Relaxed structures: NaBi

In NaBi, every Bi atom was replaced by P, As or Sb. Each began in the structure of NaBi, and the atoms and the lattice relaxed within its symmetry.

NaAs (P4/mmm), unstable to distortion according to a learned potential, relaxed in PBEsol (GPAW):
{"group": "P4/mmm", "cell": {"a": 2.964, "c": 4.499}, "sites": [["As", "1a", 0, 0, 0], ["Na", "1d", 0.5, 0.5, 0.5]]}

NaSb (P4/mmm), unstable to distortion according to a learned potential, relaxed in PBEsol (GPAW):
{"group": "P4/mmm", "cell": {"a": 3.249, "c": 4.776}, "sites": [["Na", "1d", 0.5, 0.5, 0.5], ["Sb", "1a", 0, 0, 0]]}

NaSb (P4/mmm), held on the lattice of NaBi, relaxed in PBEsol (GPAW):
{"group": "P4/mmm", "cell": {"a": 3.399, "c": 4.812}, "sites": [["Na", "1d", 0.5, 0.5, 0.5], ["Sb", "1a", 0, 0, 0]]}
